Relaxed structures: Fe2Pt3

One point defect at a time was put into Fe2Pt3: Pt vacancy (site 1 of 2); Fe-on-Pt antisite (site 1 of 2); Pt vacancy (site 2 of 2). The perfect cell has 30 atoms. Its lattice was held, and the atoms relaxed.

A neutral Pt vacancy (site 1 of 2) in Fe2Pt3 (Fdd2), 30-atom cell, spin-polarized, relaxed in r2SCAN:
29
Lattice="4.6774 -6.5144 0 -4.6774 -6.5144 0 -4.6774 0 -7.1242" pbc="T T T"
Fe -4.925 -10.407 -7.081
Fe -4.43 -2.622 -7.081
Pt -2.339 -9.772 -6.109
Pt -6.614 -8.385 -6.079
Pt -2.741 -4.644 -6.079
Fe -2.066 -7.16 -5.932
Fe -7.289 -5.869 -5.932
Pt -4.677 -6.514 -4.901
Fe -4.447 -9.165 -4.76
Pt 0.448 -7.808 -4.789
Pt -0.448 -5.221 -4.789
Fe -4.907 -3.863 -4.76
Pt -2.78 -11.136 -3.672
Pt -1.897 -8.407 -3.672
Pt -2.339 -3.257 -3.747
Fe -2.635 -5.884 -3.542
Fe -2.043 -0.63 -3.542
Pt -4.244 -7.916 -2.475
Pt -5.11 -5.113 -2.475
Fe 0.272 -9.013 -2.392
Fe -0.272 -4.016 -2.392
Pt -2.339 -9.772 -1.345
Fe -1.954 -7.142 -1.276
Fe 1.954 -5.887 -1.276
Pt -2.737 -4.631 -1.325
Pt -1.94 -1.883 -1.325
Pt -4.677 -6.514 -0.159
Pt 0.407 -7.849 -0.136
Pt -0.407 -5.18 -0.136

A neutral Pt vacancy (site 1 of 2) in Fe2Pt3 (Fdd2), 30-atom cell, spin-polarized, relaxed in PBEsol:
29
Lattice="4.609 -6.4708 0 -4.609 -6.4708 0 -4.609 0 -7.0474" pbc="T T T"
Fe -4.845 -10.336 -7.006
Fe -4.373 -2.606 -7.006
Pt -2.304 -9.706 -6.046
Pt -6.535 -8.341 -6.016
Pt -2.683 -4.601 -6.016
Fe -2.041 -7.098 -5.87
Fe -7.177 -5.844 -5.87
Pt -4.609 -6.471 -4.847
Fe -4.384 -9.105 -4.689
Pt 0.414 -7.763 -4.743
Pt -0.414 -5.179 -4.743
Fe -4.834 -3.837 -4.689
Pt -2.304 -3.235 -3.698
Pt -2.709 -11.059 -3.644
Pt -1.9 -8.353 -3.644
Fe -2.578 -5.849 -3.52
Fe -2.031 -0.622 -3.52
Fe 0.239 -8.979 -2.354
Pt -4.195 -7.839 -2.442
Pt -5.023 -5.103 -2.442
Fe -0.239 -3.963 -2.354
Pt -2.304 -9.706 -1.338
Fe -1.901 -7.079 -1.275
Fe 1.901 -5.862 -1.275
Pt -2.682 -4.597 -1.312
Pt -1.927 -1.874 -1.312
Pt -4.609 -6.471 -0.155
Pt 0.392 -7.802 -0.119
Pt -0.392 -5.139 -0.119

A neutral Fe-on-Pt antisite (site 1 of 2) in Fe2Pt3 (Fdd2), 30-atom cell, spin-polarized, relaxed in r2SCAN:
30
Lattice="4.6774 -6.5144 0 -4.6774 -6.5144 0 -4.6774 0 -7.1242" pbc="T T T"
Fe -4.92 -10.388 -7.116
Fe -4.435 -2.641 -7.116
Pt -2.339 -9.772 -6.092
Pt -6.567 -8.412 -6.066
Pt -2.788 -4.616 -6.066
Fe -2.08 -7.153 -5.913
Fe -7.275 -5.875 -5.913
Pt 0.461 -7.823 -4.859
Pt -4.677 -6.514 -4.911
Pt -0.461 -5.206 -4.859
Fe -4.431 -9.166 -4.745
Fe -4.924 -3.863 -4.745
Pt -2.807 -11.132 -3.666
Pt -1.87 -8.411 -3.666
Pt -2.339 -3.257 -3.736
Fe -2.599 -5.891 -3.525
Fe -2.079 -0.624 -3.525
Fe 0 -6.514 -2.563
Pt -4.236 -7.895 -2.5
Pt -5.119 -5.133 -2.5
Fe 0.28 -9.076 -2.377
Fe -0.28 -3.953 -2.377
Pt -2.339 -9.772 -1.348
Pt -2.774 -4.622 -1.308
Pt -1.904 -1.892 -1.308
Fe -2.037 -7.146 -1.215
Fe 2.037 -5.882 -1.215
Pt 0.428 -7.837 -0.157
Pt -4.677 -6.514 -0.174
Pt -0.428 -5.191 -0.157

A neutral Fe-on-Pt antisite (site 1 of 2) in Fe2Pt3 (Fdd2), 30-atom cell, spin-polarized, relaxed in PBEsol:
30
Lattice="4.609 -6.4708 0 -4.609 -6.4708 0 -4.609 0 -7.0474" pbc="T T T"
Fe -4.842 -10.313 -7.039
Fe -4.376 -2.628 -7.039
Pt -2.304 -9.706 -6.023
Pt -6.512 -8.355 -6.003
Pt -2.706 -4.586 -6.003
Fe -2.059 -7.101 -5.865
Fe -7.159 -5.841 -5.865
Pt -4.609 -6.471 -4.857
Pt 0.42 -7.773 -4.784
Pt -0.42 -5.168 -4.784
Fe -4.377 -9.105 -4.692
Fe -4.841 -3.837 -4.692
Pt -2.304 -3.235 -3.693
Pt -2.722 -11.065 -3.629
Pt -1.887 -8.348 -3.629
Fe -2.555 -5.849 -3.499
Fe -2.054 -0.622 -3.499
Pt -4.206 -7.831 -2.462
Fe 0 -6.471 -2.53
Pt -5.011 -5.111 -2.462
Fe 0.248 -9.035 -2.352
Fe -0.248 -3.906 -2.352
Pt -2.304 -9.706 -1.335
Pt -2.698 -4.586 -1.29
Pt -1.911 -1.884 -1.29
Fe -1.998 -7.09 -1.225
Fe 1.998 -5.852 -1.225
Pt -4.609 -6.471 -0.162
Pt 0.391 -7.784 -0.149
Pt -0.391 -5.157 -0.149

A neutral Pt vacancy (site 2 of 2) in Fe2Pt3 (Fdd2), 30-atom cell, spin-polarized, relaxed in r2SCAN:
29
Lattice="4.6774 -6.5144 0 -4.6774 -6.5144 0 -4.6774 0 -7.1242" pbc="T T T"
Pt -2.306 -9.786 -6.103
Pt -6.555 -8.431 -6.058
Pt -2.896 -4.607 -6.099
Fe -7.221 -5.867 -5.954
Fe -2.117 -7.112 -5.87
Pt -4.775 -6.453 -4.976
Pt 0.422 -7.878 -4.878
Pt -0.444 -5.095 -4.922
Fe -4.394 -9.105 -4.76
Fe -4.939 -3.891 -4.716
Pt -2.758 -11.152 -3.679
Pt -1.906 -8.446 -3.66
Pt -2.35 -3.287 -3.718
Fe -2.612 -5.912 -3.648
Fe -2.116 -0.653 -3.547
Pt -4.274 -7.878 -2.507
Pt -0.096 -6.433 -2.54
Pt -5.041 -5.127 -2.458
Fe 0.287 -9.085 -2.319
Fe -0.25 -3.89 -2.271
Pt -2.352 -9.821 -1.327
Pt -2.545 -4.739 -1.264
Pt -1.933 -1.911 -1.304
Fe -2.098 -7.227 -1.182
Fe 2.053 -5.897 -1.21
Pt 0.415 -7.752 -0.152
Fe -0.136 -10.357 -0.08
Pt -4.698 -6.524 -0.143
Fe 0.203 -2.703 -0.008

A neutral Pt vacancy (site 2 of 2) in Fe2Pt3 (Fdd2), 30-atom cell, spin-polarized, relaxed in PBEsol:
29
Lattice="4.609 -6.4708 0 -4.609 -6.4708 0 -4.609 0 -7.0474" pbc="T T T"
Fe -4.421 -2.678 -7.012
Pt -2.308 -9.716 -6.027
Pt -6.5 -8.371 -5.993
Pt -2.825 -4.597 -6.033
Fe -2.088 -7.076 -5.851
Fe -7.081 -5.828 -5.915
Pt -4.656 -6.417 -4.915
Pt -0.419 -5.088 -4.859
Pt 0.393 -7.815 -4.817
Fe -4.368 -9.063 -4.689
Fe -4.872 -3.85 -4.673
Pt -2.319 -3.264 -3.682
Pt -2.683 -11.092 -3.638
Pt -1.913 -8.367 -3.627
Fe -2.557 -5.86 -3.566
Fe -2.069 -0.64 -3.518
Pt -4.232 -7.813 -2.473
Pt -0.056 -6.401 -2.499
Pt -4.928 -5.087 -2.434
Fe 0.255 -9.038 -2.326
Fe -0.232 -3.858 -2.311
Pt -2.356 -9.743 -1.319
Pt -1.917 -1.914 -1.282
Fe -2.062 -7.157 -1.172
Fe 2.067 -5.865 -1.196
Pt -2.502 -4.673 -1.234
Fe -0.183 -10.297 -0.059
Pt 0.382 -7.727 -0.146
Pt -4.601 -6.474 -0.145
